Relaxed structures: Sr2MgAu4In3

In Sr2MgAu4In3, one Au atom in 12 (site 1 of 3) was replaced by Li, Cd or Pt. All runs used one cell of 30 atoms, in which the atoms and the lattice relaxed.

Sr2MgAu4In3 (C222), relaxed in r2SCAN:
{"group": "C222", "cell": {"a": 6.612, "b": 6.649, "c": 11.289}, "sites": [["Au", "2c", 0, 0.5, 0.5], ["Au", "2d", 0, 0, 0.5], ["Au", "4k", 0.25, 0.25, 0.1318], ["In", "2b", 0, 0.5, 0], ["In", "4k", 0.25, 0.25, 0.3719], ["Mg", "2a", 0, 0, 0], ["Sr", "4k", 0.25, 0.25, 0.7398]]}

Sr2MgAu4In3 (C222), relaxed in PBEsol:
{"group": "C222", "cell": {"a": 6.515, "b": 6.56, "c": 11.33}, "sites": [["Au", "2c", 0, 0.5, 0.5], ["Au", "2d", 0, 0, 0.5], ["Au", "4k", 0.25, 0.25, 0.1337], ["In", "2b", 0, 0.5, 0], ["In", "4k", 0.25, 0.25, 0.371], ["Mg", "2a", 0, 0, 0], ["Sr", "4k", 0.25, 0.25, 0.7401]]}

Sr2MgAu4In3 (C222), relaxed in HSE06:
{"group": "C222", "cell": {"a": 6.655, "b": 6.684, "c": 11.302}, "sites": [["Au", "2c", 0, 0.5, 0.5], ["Au", "2d", 0, 0, 0.5], ["Au", "4k", 0.25, 0.25, 0.132], ["In", "2b", 0, 0.5, 0], ["In", "4k", 0.25, 0.25, 0.3726], ["Mg", "2a", 0, 0, 0], ["Sr", "4k", 0.25, 0.25, 0.7394]]}

Sr2MgAu4In3 (C222), relaxed in HSE12:
{"group": "C222", "cell": {"a": 6.66, "b": 6.683, "c": 11.278}, "sites": [["Au", "2c", 0, 0.5, 0.5], ["Au", "2d", 0, 0, 0.5], ["Au", "4k", 0.25, 0.25, 0.1318], ["In", "2b", 0, 0.5, 0], ["In", "4k", 0.25, 0.25, 0.3728], ["Mg", "2a", 0, 0, 0], ["Sr", "4k", 0.25, 0.25, 0.7395]]}

Li substituting for Au (site 1 of 3) in Sr2MgAu4In3 (C222), 1 in 12, relaxed in r2SCAN:
{"group": "C222", "cell": {"a": 6.601, "b": 19.881, "c": 11.312}, "sites": [["Au", "2d", 0, 0, 0.5], ["Au", "4h", 0, 0.1584, 0.5], ["Au", "4h", 0, 0.3474, 0.5], ["Au", "4k", 0.25, 0.25, 0.1468], ["Au", "8l", 0.2495, 0.0866, 0.8756], ["In", "2b", 0, 0.5, 0], ["In", "4g", 0, 0.172, 0], ["In", "4k", 0.25, 0.25, 0.3916], ["In", "8l", 0.2474, 0.0776, 0.6379], ["Li", "2c", 0, 0.5, 0.5], ["Mg", "2a", 0, 0, 0], ["Mg", "4g", 0, 0.328, 0], ["Sr", "4k", 0.25, 0.25, 0.7311], ["Sr", "8l", 0.2498, 0.0879, 0.2526]]}

Li substituting for Au (site 1 of 3) in Sr2MgAu4In3 (C222), 1 in 12, relaxed in PBEsol:
{"group": "C222", "cell": {"a": 6.489, "b": 19.619, "c": 11.366}, "sites": [["Au", "2d", 0, 0, 0.5], ["Au", "4h", 0, 0.1558, 0.5], ["Au", "4h", 0, 0.3477, 0.5], ["Au", "4k", 0.25, 0.25, 0.1505], ["Au", "8l", 0.2492, 0.087, 0.874], ["In", "2b", 0, 0.5, 0], ["In", "4g", 0, 0.1726, 0], ["In", "4k", 0.25, 0.25, 0.3932], ["In", "8l", 0.2489, 0.4239, 0.6397], ["Li", "2c", 0, 0.5, 0.5], ["Mg", "2a", 0, 0, 0], ["Mg", "4g", 0, 0.3277, 0], ["Sr", "4k", 0.25, 0.25, 0.73], ["Sr", "8l", 0.2486, 0.0885, 0.2513]]}

Li substituting for Au (site 1 of 3) in Sr2MgAu4In3 (C222), 1 in 12, relaxed in HSE06:
{"group": "C222", "cell": {"a": 6.643, "b": 20.082, "c": 11.27}, "sites": [["Au", "2d", 0, 0, 0.5], ["Au", "4h", 0, 0.1563, 0.5], ["Au", "4h", 0, 0.3483, 0.5], ["Au", "4k", 0.25, 0.25, 0.1499], ["Au", "8l", 0.2494, 0.0872, 0.8778], ["In", "2b", 0, 0.5, 0], ["In", "4g", 0, 0.1732, 0], ["In", "4k", 0.25, 0.25, 0.3965], ["In", "8l", 0.2496, 0.0764, 0.6388], ["Li", "2c", 0, 0.5, 0.5], ["Mg", "2a", 0, 0, 0], ["Mg", "4g", 0, 0.3269, 0], ["Sr", "4k", 0.25, 0.25, 0.73], ["Sr", "8l", 0.2486, 0.0883, 0.2523]]}

Li substituting for Au (site 1 of 3) in Sr2MgAu4In3 (C222), 1 in 12, relaxed in HSE12:
{"group": "C222", "cell": {"a": 6.645, "b": 20.126, "c": 11.222}, "sites": [["Au", "2d", 0, 0, 0.5], ["Au", "4h", 0, 0.1557, 0.5], ["Au", "4h", 0, 0.3486, 0.5], ["Au", "4k", 0.25, 0.25, 0.151], ["Au", "8l", 0.2494, 0.0875, 0.8789], ["In", "2b", 0, 0.5, 0], ["In", "4g", 0, 0.1737, 0], ["In", "4k", 0.25, 0.25, 0.3981], ["In", "8l", 0.25, 0.0761, 0.6391], ["Li", "2c", 0, 0.5, 0.5], ["Mg", "2a", 0, 0, 0], ["Mg", "4g", 0, 0.3263, 0], ["Sr", "4k", 0.25, 0.25, 0.73], ["Sr", "8l", 0.2484, 0.0884, 0.252]]}

Cd substituting for Au (site 1 of 3) in Sr2MgAu4In3 (C222), 1 in 12, relaxed in r2SCAN:
{"group": "C222", "cell": {"a": 6.599, "b": 19.946, "c": 11.347}, "sites": [["Au", "2d", 0, 0, 0.5], ["Au", "4h", 0, 0.1589, 0.5], ["Au", "4h", 0, 0.3455, 0.5], ["Au", "4k", 0.25, 0.25, 0.1469], ["Au", "8l", 0.2499, 0.413, 0.8784], ["Cd", "2c", 0, 0.5, 0.5], ["In", "2b", 0, 0.5, 0], ["In", "4g", 0, 0.1724, 0], ["In", "4k", 0.25, 0.25, 0.3902], ["In", "8l", 0.2393, 0.0802, 0.642], ["Mg", "2a", 0, 0, 0], ["Mg", "4g", 0, 0.3273, 0], ["Sr", "4k", 0.25, 0.25, 0.7319], ["Sr", "8l", 0.2463, 0.4128, 0.2513]]}

Cd substituting for Au (site 1 of 3) in Sr2MgAu4In3 (C222), 1 in 12, relaxed in PBEsol:
{"group": "C222", "cell": {"a": 6.516, "b": 19.713, "c": 11.348}, "sites": [["Au", "2d", 0, 0, 0.5], ["Au", "4h", 0, 0.1574, 0.5], ["Au", "4h", 0, 0.3459, 0.5], ["Au", "4k", 0.25, 0.25, 0.1494], ["Au", "8l", 0.2499, 0.4128, 0.8771], ["Cd", "2c", 0, 0.5, 0.5], ["In", "2b", 0, 0.5, 0], ["In", "4g", 0, 0.1727, 0], ["In", "4k", 0.25, 0.25, 0.3911], ["In", "8l", 0.2404, 0.0796, 0.6431], ["Mg", "2a", 0, 0, 0], ["Mg", "4g", 0, 0.3271, 0], ["Sr", "4k", 0.25, 0.25, 0.7312], ["Sr", "8l", 0.2465, 0.4125, 0.2508]]}

Cd substituting for Au (site 1 of 3) in Sr2MgAu4In3 (C222), 1 in 12, relaxed in HSE06:
{"group": "C222", "cell": {"a": 6.629, "b": 20.108, "c": 11.345}, "sites": [["Au", "2d", 0, 0, 0.5], ["Au", "4h", 0, 0.1573, 0.5], ["Au", "4h", 0, 0.3463, 0.5], ["Au", "4k", 0.25, 0.25, 0.1495], ["Au", "8l", 0.25, 0.0875, 0.8802], ["Cd", "2c", 0, 0.5, 0.5], ["In", "2b", 0, 0.5, 0], ["In", "4g", 0, 0.1734, 0], ["In", "4k", 0.25, 0.25, 0.3937], ["In", "8l", 0.2399, 0.0797, 0.6432], ["Mg", "2a", 0, 0, 0], ["Mg", "4g", 0, 0.3264, 0], ["Sr", "4k", 0.25, 0.25, 0.7313], ["Sr", "8l", 0.2469, 0.4126, 0.2511]]}

Cd substituting for Au (site 1 of 3) in Sr2MgAu4In3 (C222), 1 in 12, relaxed in HSE12:
{"group": "C222", "cell": {"a": 6.623, "b": 20.139, "c": 11.309}, "sites": [["Au", "2d", 0, 0, 0.5], ["Au", "4h", 0, 0.1563, 0.5], ["Au", "4h", 0, 0.347, 0.5], ["Au", "4k", 0.25, 0.25, 0.1511], ["Au", "8l", 0.2498, 0.0879, 0.8816], ["Cd", "2c", 0, 0.5, 0.5], ["In", "2b", 0, 0.5, 0], ["In", "4g", 0, 0.1741, 0], ["In", "4k", 0.25, 0.25, 0.3959], ["In", "8l", 0.2404, 0.0791, 0.6441], ["Mg", "2a", 0, 0, 0], ["Mg", "4g", 0, 0.3257, 0], ["Sr", "4k", 0.25, 0.25, 0.7305], ["Sr", "8l", 0.2472, 0.4124, 0.2505]]}

Pt substituting for Au (site 1 of 3) in Sr2MgAu4In3 (C222), 1 in 12, relaxed in r2SCAN:
{"group": "C222", "cell": {"a": 6.601, "b": 19.865, "c": 11.277}, "sites": [["Au", "2d", 0, 0, 0.5], ["Au", "4h", 0, 0.1547, 0.5], ["Au", "4h", 0, 0.3443, 0.5], ["Au", "4k", 0.25, 0.25, 0.1487], ["Au", "8l", 0.25, 0.4135, 0.8745], ["In", "2b", 0, 0.5, 0], ["In", "4g", 0, 0.1721, 0], ["In", "4k", 0.25, 0.25, 0.3937], ["In", "8l", 0.2426, 0.4245, 0.6361], ["Mg", "2a", 0, 0, 0], ["Mg", "4g", 0, 0.3282, 0], ["Pt", "2c", 0, 0.5, 0.5], ["Sr", "4k", 0.25, 0.25, 0.7298], ["Sr", "8l", 0.2469, 0.087, 0.2563]]}

Pt substituting for Au (site 1 of 3) in Sr2MgAu4In3 (C222), 1 in 12, relaxed in PBEsol:
{"group": "C222", "cell": {"a": 6.488, "b": 19.646, "c": 11.318}, "sites": [["Au", "2d", 0, 0, 0.5], ["Au", "4h", 0, 0.1538, 0.5], ["Au", "4h", 0, 0.3456, 0.5], ["Au", "4k", 0.25, 0.25, 0.1515], ["Au", "8l", 0.25, 0.4132, 0.8732], ["In", "2b", 0, 0.5, 0], ["In", "4g", 0, 0.1724, 0], ["In", "4k", 0.25, 0.25, 0.3947], ["In", "8l", 0.2433, 0.425, 0.6382], ["Mg", "2a", 0, 0, 0], ["Mg", "4g", 0, 0.328, 0], ["Pt", "2c", 0, 0.5, 0.5], ["Sr", "4k", 0.25, 0.25, 0.7289], ["Sr", "8l", 0.2471, 0.0875, 0.2552]]}

Pt substituting for Au (site 1 of 3) in Sr2MgAu4In3 (C222), 1 in 12, relaxed in HSE06:
{"group": "C222", "cell": {"a": 6.641, "b": 20.044, "c": 11.252}, "sites": [["Au", "2d", 0, 0, 0.5], ["Au", "4h", 0, 0.1531, 0.5], ["Au", "4h", 0, 0.3454, 0.5], ["Au", "4k", 0.25, 0.25, 0.1516], ["Au", "8l", 0.2496, 0.0871, 0.8758], ["In", "2b", 0, 0.5, 0], ["In", "4g", 0, 0.1732, 0], ["In", "4k", 0.25, 0.25, 0.398], ["In", "8l", 0.241, 0.4255, 0.6366], ["Mg", "2a", 0, 0, 0], ["Mg", "4g", 0, 0.3274, 0], ["Pt", "2c", 0, 0.5, 0.5], ["Sr", "4k", 0.25, 0.25, 0.7293], ["Sr", "8l", 0.2459, 0.0874, 0.2564]]}

Pt substituting for Au (site 1 of 3) in Sr2MgAu4In3 (C222), 1 in 12, relaxed in HSE12:
{"group": "C222", "cell": {"a": 6.649, "b": 20.123, "c": 11.16}, "sites": [["Au", "2d", 0, 0, 0.5], ["Au", "4h", 0, 0.1521, 0.5], ["Au", "4h", 0, 0.3466, 0.5], ["Au", "4k", 0.25, 0.25, 0.1535], ["Au", "8l", 0.2498, 0.0877, 0.8783], ["In", "2b", 0, 0.5, 0], ["In", "4g", 0, 0.1742, 0], ["In", "4k", 0.25, 0.25, 0.4014], ["In", "8l", 0.2408, 0.4262, 0.6378], ["Mg", "2a", 0, 0, 0], ["Mg", "4g", 0, 0.3263, 0], ["Pt", "2c", 0, 0.5, 0.5], ["Sr", "4k", 0.25, 0.25, 0.7293], ["Sr", "8l", 0.2456, 0.0879, 0.2557]]}
